Relaxed structures: InGaB2As4

One point defect at a time was put into InGaB2As4: Ga vacancy; Ga-on-As antisite (next to 3 B); Ga-on-In antisite. The perfect cell has 32 atoms. Its lattice was held, and the atoms relaxed.

InGaB2As4 (P1), relaxed in r2SCAN+D3(BJ)-ATM:
32
Lattice="6.1554 -5.5534 0.0415 5.0789 1.8511 6.6196 -7.2319 -1.8511 6.5366" pbc="T T T"
B 0.005 0 0.135
B 2.752 -1.851 1.543
As 4.827 -5.554 1.763
In 5.581 -3.703 3.332
In -0.575 -1.852 3.291
As 1.981 -5.553 3.504
As 1.981 -1.851 3.504
Ga 2.329 -3.702 5.013
Ga -3.826 -1.851 4.971
Ga 2.329 0 5.013
As -1.504 -5.553 5.679
As 4.651 -3.702 5.721
As -1.504 -1.851 5.679
As 4.651 0 5.721
B -1.072 -3.702 6.713
B -1.072 0 6.713
B 5.084 -1.851 6.754
As 0.998 -3.702 7.134
As -5.157 -1.851 7.093
As 0.998 0 7.134
As 7.154 -1.851 7.176
B 1.675 -5.553 8.121
B 1.675 -1.851 8.121
B 7.831 -3.702 8.163
As 3.75 -5.554 8.341
As -2.405 -3.703 8.299
As 3.75 -1.852 8.341
In 4.504 -3.703 9.91
In -1.651 -1.852 9.869
As 0.904 -5.553 10.082
As 0.904 -1.851 10.082
Ga 1.253 -3.702 11.591

A neutral Ga vacancy in InGaB2As4 (P1), 32-atom cell, relaxed in r2SCAN:
31
Lattice="6.1772 -5.5751 0.0422 5.0975 1.8584 6.6419 -7.2569 -1.8584 6.5575" pbc="T T T"
B 0.011 0.006 0.123
B 2.738 -1.863 1.515
As 4.86 -5.581 1.752
In -0.457 -1.861 3.335
As 2.104 -5.263 3.486
In 5.509 -3.719 3.453
As 2.093 -2.17 3.49
Ga -3.829 -1.676 4.964
Ga 2.31 -0.165 5.014
As -1.503 -5.569 5.679
As -1.503 -1.831 5.707
As 4.644 -0.033 5.748
As 4.447 -3.722 5.792
B 5.087 -5.538 6.782
B -1.03 -3.713 6.756
B 5.084 -1.906 6.771
As 7.182 -1.874 7.132
As -5.17 -1.834 7.096
As 1.036 -3.709 7.155
As 0.989 -0.008 7.155
B 1.645 -5.543 8.169
B 7.861 -3.717 8.16
B 1.656 -1.872 8.162
As -2.431 -3.742 8.295
As 3.748 -5.565 8.393
As 3.743 -1.85 8.382
In -1.651 -1.885 9.92
In 4.657 -3.7 9.965
As 0.851 -5.651 10.124
As 0.909 -1.781 10.124
Ga 1.259 -3.725 11.593

A neutral Ga vacancy in InGaB2As4 (P1), 32-atom cell, relaxed in PBEsol:
31
Lattice="6.1483 -5.5435 0.0413 5.0729 1.8478 6.6194 -7.2237 -1.8478 6.5367" pbc="T T T"
B 0.016 0.007 0.122
B 2.719 -1.855 1.496
As 4.832 -5.55 1.739
In -0.427 -1.84 3.342
As 2.127 -5.192 3.48
In 5.469 -3.698 3.466
As 2.123 -2.197 3.484
Ga -3.823 -1.657 4.941
Ga 2.282 -0.17 4.992
As -1.49 -5.538 5.668
As -1.496 -1.822 5.7
As 4.617 -0.031 5.745
As 4.373 -3.7 5.791
B -1.016 -3.693 6.724
B 5.058 -5.51 6.762
B 5.058 -1.892 6.752
As 1.043 -3.686 7.119
As 7.14 -1.865 7.109
As -5.147 -1.828 7.078
As 0.975 -0.001 7.137
B 1.634 -5.513 8.13
B 7.819 -3.694 8.123
B 1.647 -1.854 8.122
As -2.425 -3.732 8.249
As 3.723 -5.536 8.363
As 3.724 -1.832 8.357
In 4.657 -3.683 9.939
In -1.65 -1.889 9.898
As 0.843 -5.623 10.074
As 0.909 -1.767 10.075
Ga 1.248 -3.705 11.549

A neutral Ga vacancy in InGaB2As4 (P1), 32-atom cell, relaxed in r2SCAN+D3(BJ)-ATM:
31
Lattice="6.1554 -5.5534 0.0415 5.0789 1.8511 6.6196 -7.2319 -1.8511 6.5366" pbc="T T T"
B 0.011 0.005 0.122
B 2.727 -1.858 1.51
As 4.842 -5.558 1.746
In -0.452 -1.851 3.327
In 5.49 -3.703 3.446
As 2.102 -5.232 3.482
As 2.09 -2.169 3.486
Ga -3.818 -1.668 4.949
Ga 2.298 -0.166 4.998
As -1.498 -5.548 5.661
As -1.498 -1.824 5.688
As 4.625 -0.032 5.731
As 4.419 -3.707 5.772
B -1.025 -3.699 6.729
B 5.063 -1.899 6.748
B 5.066 -5.517 6.758
As 1.039 -3.695 7.118
As 7.154 -1.868 7.107
As -5.152 -1.829 7.074
As 0.984 -0.006 7.131
B 1.638 -5.521 8.138
B 7.831 -3.702 8.133
B 1.649 -1.865 8.131
As -2.422 -3.729 8.265
As 3.734 -5.544 8.365
As 3.729 -1.842 8.356
In 4.644 -3.688 9.934
In -1.646 -1.88 9.891
As 0.849 -5.63 10.09
As 0.907 -1.772 10.089
Ga 1.251 -3.71 11.554

A neutral Ga-on-As antisite (next to 3 B) in InGaB2As4 (P1), 32-atom cell, relaxed in r2SCAN:
32
Lattice="6.1772 -5.5751 0.0422 5.0975 1.8584 6.6419 -7.2569 -1.8584 6.5575" pbc="T T T"
B 0.019 0.004 0.131
B 2.783 -1.787 1.554
As 4.838 -5.578 1.75
In -0.526 -1.877 3.302
In 5.636 -3.709 3.357
As 1.998 -5.604 3.491
As 2.028 -1.838 3.51
Ga 2.343 -3.733 5.001
Ga -3.855 -1.877 4.988
Ga 2.32 0.042 5.025
As -1.51 -5.579 5.682
As 4.663 -3.706 5.743
As -1.511 -1.858 5.682
As 4.643 -0.002 5.751
B -1.064 -3.725 6.719
B -1.068 0.006 6.722
B 5.05 -1.853 6.803
As 1.01 -3.715 7.136
As -5.159 -1.861 7.12
As 1.009 -0.002 7.159
Ga 7.127 -1.861 7.272
B 1.686 -5.57 8.13
B 7.876 -3.786 8.193
B 1.649 -1.864 8.15
As 3.764 -5.596 8.349
As -2.42 -3.705 8.299
As 3.708 -1.853 8.341
In 4.535 -3.707 9.942
In -1.611 -1.861 9.944
As 0.935 -5.529 10.086
As 0.932 -1.895 10.114
Ga 1.185 -3.722 11.738

A neutral Ga-on-As antisite (next to 3 B) in InGaB2As4 (P1), 32-atom cell, relaxed in PBEsol:
32
Lattice="6.1483 -5.5435 0.0413 5.0729 1.8478 6.6194 -7.2237 -1.8478 6.5367" pbc="T T T"
B 0.024 0.005 0.133
B 2.767 -1.778 1.539
As 4.812 -5.547 1.737
In -0.52 -1.869 3.299
In 5.614 -3.689 3.353
As 1.992 -5.576 3.464
As 2.032 -1.823 3.487
Ga 2.328 -3.715 4.982
Ga -3.846 -1.869 4.973
Ga 2.303 0.05 5.007
As -1.507 -5.548 5.677
As 4.646 -3.684 5.736
As -1.503 -1.848 5.675
As 4.625 -0.001 5.745
B -1.056 -3.705 6.698
B -1.059 0.005 6.7
B 5.026 -1.843 6.774
As 1.003 -3.694 7.112
As -5.139 -1.848 7.102
As 1.001 -0.004 7.137
Ga 7.083 -1.848 7.28
B 1.675 -5.538 8.085
B 1.635 -1.853 8.106
B 7.836 -3.766 8.154
As 3.743 -5.569 8.312
As -2.411 -3.684 8.266
As 3.685 -1.842 8.303
In 4.507 -3.687 9.918
In -1.599 -1.851 9.921
As 0.944 -5.485 10.037
As 0.942 -1.892 10.067
Ga 1.154 -3.7 11.72

A neutral Ga-on-As antisite (next to 3 B) in InGaB2As4 (P1), 32-atom cell, relaxed in r2SCAN+D3(BJ)-ATM:
32
Lattice="6.1554 -5.5534 0.0415 5.0789 1.8511 6.6196 -7.2319 -1.8511 6.5366" pbc="T T T"
B 0.019 0.004 0.13
B 2.772 -1.78 1.548
As 4.82 -5.556 1.743
In 5.617 -3.695 3.348
In -0.523 -1.87 3.293
As 1.992 -5.582 3.48
As 2.023 -1.83 3.499
Ga 2.333 -3.719 4.985
Ga -3.844 -1.87 4.974
Ga 2.309 0.043 5.009
As -1.506 -5.558 5.663
As 4.646 -3.691 5.725
As -1.507 -1.851 5.664
As 4.625 -0.002 5.733
B -1.061 -3.71 6.697
B -1.064 0.005 6.699
B 5.032 -1.846 6.779
As 1.006 -3.701 7.111
As -5.142 -1.853 7.096
As 1.004 -0.003 7.134
Ga 7.101 -1.854 7.248
B 1.679 -5.548 8.099
B 1.641 -1.857 8.12
B 7.846 -3.771 8.163
As 3.75 -5.576 8.32
As -2.412 -3.692 8.271
As 3.694 -1.846 8.313
In 4.518 -3.693 9.91
In -1.606 -1.854 9.914
As 0.934 -5.506 10.052
As 0.931 -1.887 10.08
Ga 1.177 -3.707 11.7

A neutral Ga-on-In antisite in InGaB2As4 (P1), 32-atom cell, relaxed in r2SCAN:
32
Lattice="6.1772 -5.5751 0.0422 5.0975 1.8584 6.6419 -7.2569 -1.8584 6.5575" pbc="T T T"
B 0.01 0.008 0.174
B 2.786 -1.871 1.578
As 4.874 -5.518 1.852
Ga 5.582 -3.72 3.297
In -0.578 -1.878 3.305
As 1.973 -5.574 3.522
As 1.985 -1.859 3.527
Ga 2.36 -3.718 5.021
Ga -3.831 -1.857 4.99
Ga 2.314 0.024 5.016
As 4.721 -3.715 5.618
As -1.52 -5.591 5.706
As -1.507 -1.878 5.715
As 4.654 0.035 5.74
B 5.108 -5.563 6.75
B 5.111 -1.855 6.73
B -1.077 -3.74 6.764
As -5.158 -1.864 7.125
As 1.011 -3.726 7.151
As 7.188 -1.852 7.202
As 1.012 0.008 7.164
B 1.686 -1.861 8.144
B 1.658 -5.577 8.157
B 7.877 -3.7 8.216
As 3.774 -1.863 8.332
As 3.752 -5.57 8.356
As -2.374 -3.776 8.41
In 4.508 -3.714 9.939
In -1.639 -1.84 9.902
As 0.761 -5.574 10.086
As 0.928 -1.859 10.119
Ga 1.239 -3.74 11.618

A neutral Ga-on-In antisite in InGaB2As4 (P1), 32-atom cell, relaxed in PBEsol:
32
Lattice="6.1483 -5.5435 0.0413 5.0729 1.8478 6.6194 -7.2237 -1.8478 6.5367" pbc="T T T"
B 0.013 0.005 0.178
B 2.771 -1.858 1.561
As 4.844 -5.49 1.839
Ga 5.549 -3.7 3.291
In -0.58 -1.871 3.3
As 1.968 -5.542 3.497
As 1.982 -1.848 3.503
Ga 2.346 -3.697 5.008
Ga -3.817 -1.845 4.976
Ga 2.3 0.025 5.001
As 4.706 -3.694 5.612
As -1.508 -5.56 5.704
As -1.495 -1.866 5.711
As 4.637 0.034 5.733
B 5.086 -5.529 6.73
B -1.071 -3.717 6.746
B 5.091 -1.846 6.707
As 1.002 -3.704 7.133
As -5.138 -1.854 7.108
As 1.003 0.008 7.145
As 7.151 -1.841 7.182
B 1.648 -5.546 8.12
B 1.674 -1.85 8.106
B 7.836 -3.681 8.175
As 3.73 -5.538 8.32
As 3.751 -1.854 8.294
As -2.37 -3.752 8.377
In 4.48 -3.692 9.913
In -1.63 -1.827 9.876
As 0.76 -5.543 10.039
As 0.935 -1.848 10.074
Ga 1.231 -3.721 11.582

A neutral Ga-on-In antisite in InGaB2As4 (P1), 32-atom cell, relaxed in r2SCAN+D3(BJ)-ATM:
32
Lattice="6.1554 -5.5534 0.0415 5.0789 1.8511 6.6196 -7.2319 -1.8511 6.5366" pbc="T T T"
B 0.01 0.008 0.173
B 2.777 -1.863 1.57
As 4.857 -5.497 1.845
Ga 5.562 -3.705 3.288
In -0.576 -1.872 3.296
As 1.967 -5.553 3.51
As 1.979 -1.851 3.515
Ga 2.35 -3.704 5.006
Ga -3.819 -1.85 4.976
Ga 2.303 0.024 5.001
As 4.705 -3.701 5.599
As -1.515 -5.57 5.689
As -1.502 -1.871 5.698
As 4.637 0.036 5.721
B 5.089 -5.541 6.726
B -1.074 -3.725 6.742
B 5.093 -1.848 6.705
As 1.007 -3.711 7.127
As -5.141 -1.857 7.102
As 1.008 0.008 7.139
As 7.162 -1.844 7.177
B 1.651 -5.555 8.127
B 1.678 -1.854 8.115
B 7.848 -3.686 8.185
As 3.738 -5.548 8.327
As 3.76 -1.856 8.302
As -2.367 -3.761 8.383
In 4.491 -3.699 9.908
In -1.633 -1.832 9.872
As 0.758 -5.553 10.052
As 0.926 -1.852 10.085
Ga 1.232 -3.726 11.582
